Relaxed structures: TaW7

Biaxial strain was applied to TaW7 in the (100) plane. Positive strain is tensile. Indices refer to the conventional cell of the ordered crystal (P4/mmm). On the cubic axes of the simpler crystal in which Ta and W aren't told apart, (100) is of the type {110}. The atoms and the rest of the lattice relaxed, so that the only stress is the imposed one.

TaW7 (P4/mmm), relaxed in PBEsol (VASP):
{"group": "P4/mmm", "cell": {"a": 4.481, "c": 6.338}, "sites": [["Ta", "1a", 0, 0, 0], ["W", "1b", 0, 0, 0.5], ["W", "1c", 0.5, 0.5, 0], ["W", "1d", 0.5, 0.5, 0.5], ["W", "4i", 0, 0.5, 0.252]]}

TaW7 (P4/mmm), relaxed in N12 (VASP):
{"group": "P4/mmm", "cell": {"a": 4.484, "c": 6.344}, "sites": [["Ta", "1a", 0, 0, 0], ["W", "1b", 0, 0, 0.5], ["W", "1c", 0.5, 0.5, 0], ["W", "1d", 0.5, 0.5, 0.5], ["W", "4i", 0, 0.5, 0.2522]]}

TaW7 (P4/mmm), relaxed in LDA (GPAW):
{"group": "P4/mmm", "cell": {"a": 4.446, "c": 6.287}, "sites": [["Ta", "1a", 0, 0, 0], ["W", "1b", 0, 0, 0.5], ["W", "1c", 0.5, 0.5, 0], ["W", "1d", 0.5, 0.5, 0.5], ["W", "4i", 0, 0.5, 0.252]]}

TaW7 (P4/mmm), -1% biaxial strain in the (100) plane, relaxed in r2SCAN (VASP):
{"group": "Pmmm", "cell": {"a": 4.46, "b": 4.543, "c": 6.31}, "sites": [["Ta", "1a", 0, 0, 0], ["W", "1c", 0, 0, 0.5], ["W", "1f", 0.5, 0.5, 0], ["W", "1h", 0.5, 0.5, 0.5], ["W", "2r", 0, 0.5, 0.252], ["W", "2s", 0.5, 0, 0.2523]]}

TaW7 (P4/mmm), -1% biaxial strain in the (100) plane, relaxed in PBEsol (VASP):
{"group": "Pmmm", "cell": {"a": 4.436, "b": 4.517, "c": 6.275}, "sites": [["Ta", "1a", 0, 0, 0], ["W", "1c", 0, 0, 0.5], ["W", "1f", 0.5, 0.5, 0], ["W", "1h", 0.5, 0.5, 0.5], ["W", "2r", 0, 0.5, 0.2518], ["W", "2s", 0.5, 0, 0.252]]}

TaW7 (P4/mmm), -1% biaxial strain in the (100) plane, relaxed in N12 (VASP):
{"group": "Pmmm", "cell": {"a": 4.439, "b": 4.524, "c": 6.279}, "sites": [["Ta", "1a", 0, 0, 0], ["W", "1c", 0, 0, 0.5], ["W", "1f", 0.5, 0.5, 0], ["W", "1h", 0.5, 0.5, 0.5], ["W", "2r", 0, 0.5, 0.252], ["W", "2s", 0.5, 0, 0.2521]]}

TaW7 (P4/mmm), +1% biaxial strain in the (100) plane, relaxed in r2SCAN (VASP):
{"group": "Pmmm", "cell": {"a": 4.469, "b": 4.55, "c": 6.438}, "sites": [["Ta", "1a", 0, 0, 0], ["W", "1c", 0, 0, 0.5], ["W", "1f", 0.5, 0.5, 0], ["W", "1h", 0.5, 0.5, 0.5], ["W", "2r", 0, 0.5, 0.2524], ["W", "2s", 0.5, 0, 0.2526]]}

TaW7 (P4/mmm), +1% biaxial strain in the (100) plane, relaxed in PBEsol (VASP):
{"group": "Pmmm", "cell": {"a": 4.445, "b": 4.526, "c": 6.401}, "sites": [["Ta", "1a", 0, 0, 0], ["W", "1c", 0, 0, 0.5], ["W", "1f", 0.5, 0.5, 0], ["W", "1h", 0.5, 0.5, 0.5], ["W", "2r", 0, 0.5, 0.2521], ["W", "2s", 0.5, 0, 0.2523]]}

TaW7 (P4/mmm), +1% biaxial strain in the (100) plane, relaxed in N12 (VASP):
{"group": "Pmmm", "cell": {"a": 4.444, "b": 4.529, "c": 6.406}, "sites": [["Ta", "1a", 0, 0, 0], ["W", "1c", 0, 0, 0.5], ["W", "1f", 0.5, 0.5, 0], ["W", "1h", 0.5, 0.5, 0.5], ["W", "2r", 0, 0.5, 0.2523], ["W", "2s", 0.5, 0, 0.2525]]}

TaW7 (P4/mmm), +2% biaxial strain in the (100) plane, relaxed in r2SCAN (VASP):
{"group": "Pmmm", "cell": {"a": 4.43, "b": 4.595, "c": 6.501}, "sites": [["Ta", "1a", 0, 0, 0], ["W", "1c", 0, 0, 0.5], ["W", "1f", 0.5, 0.5, 0], ["W", "1h", 0.5, 0.5, 0.5], ["W", "2r", 0, 0.5, 0.2524], ["W", "2s", 0.5, 0, 0.253]]}

TaW7 (P4/mmm), +2% biaxial strain in the (100) plane, relaxed in PBEsol (VASP):
{"group": "Pmmm", "cell": {"a": 4.407, "b": 4.57, "c": 6.465}, "sites": [["Ta", "1a", 0, 0, 0], ["W", "1c", 0, 0, 0.5], ["W", "1f", 0.5, 0.5, 0], ["W", "1h", 0.5, 0.5, 0.5], ["W", "2r", 0, 0.5, 0.2522], ["W", "2s", 0.5, 0, 0.2527]]}

TaW7 (P4/mmm), +2% biaxial strain in the (100) plane, relaxed in N12 (VASP):
{"group": "Pmmm", "cell": {"a": 4.401, "b": 4.574, "c": 6.47}, "sites": [["Ta", "1a", 0, 0, 0], ["W", "1c", 0, 0, 0.5], ["W", "1f", 0.5, 0.5, 0], ["W", "1h", 0.5, 0.5, 0.5], ["W", "2r", 0, 0.5, 0.2524], ["W", "2s", 0.5, 0, 0.2528]]}

TaW7 (P4/mmm), +2% biaxial strain in the (100) plane, relaxed in LDA (GPAW):
{"group": "Pmmm", "cell": {"a": 4.372, "b": 4.534, "c": 6.412}, "sites": [["Ta", "1a", 0, 0, 0], ["W", "1c", 0, 0, 0.5], ["W", "1f", 0.5, 0.5, 0], ["W", "1h", 0.5, 0.5, 0.5], ["W", "2r", 0, 0.5, 0.2521], ["W", "2s", 0.5, 0, 0.2526]]}

TaW7 (P4/mmm), +2% biaxial strain in the (100) plane, other dimensions held, relaxed in r2SCAN (VASP):
{"group": "Pmmm", "cell": {"a": 4.505, "b": 4.595, "c": 6.501}, "sites": [["Ta", "1a", 0, 0, 0], ["W", "1c", 0, 0, 0.5], ["W", "1f", 0.5, 0.5, 0], ["W", "1h", 0.5, 0.5, 0.5], ["W", "2r", 0, 0.5, 0.2526], ["W", "2s", 0.5, 0, 0.2529]]}

TaW7 (P4/mmm), +2% biaxial strain in the (100) plane, other dimensions held, relaxed in PBEsol (VASP):
{"group": "Pmmm", "cell": {"a": 4.481, "b": 4.57, "c": 6.465}, "sites": [["Ta", "1a", 0, 0, 0], ["W", "1c", 0, 0, 0.5], ["W", "1f", 0.5, 0.5, 0], ["W", "1h", 0.5, 0.5, 0.5], ["W", "2r", 0, 0.5, 0.2523], ["W", "2s", 0.5, 0, 0.2526]]}

TaW7 (P4/mmm), +2% biaxial strain in the (100) plane, other dimensions held, relaxed in N12 (VASP):
{"group": "Pmmm", "cell": {"a": 4.484, "b": 4.574, "c": 6.47}, "sites": [["Ta", "1a", 0, 0, 0], ["W", "1c", 0, 0, 0.5], ["W", "1f", 0.5, 0.5, 0], ["W", "1h", 0.5, 0.5, 0.5], ["W", "2r", 0, 0.5, 0.2525], ["W", "2s", 0.5, 0, 0.2527]]}
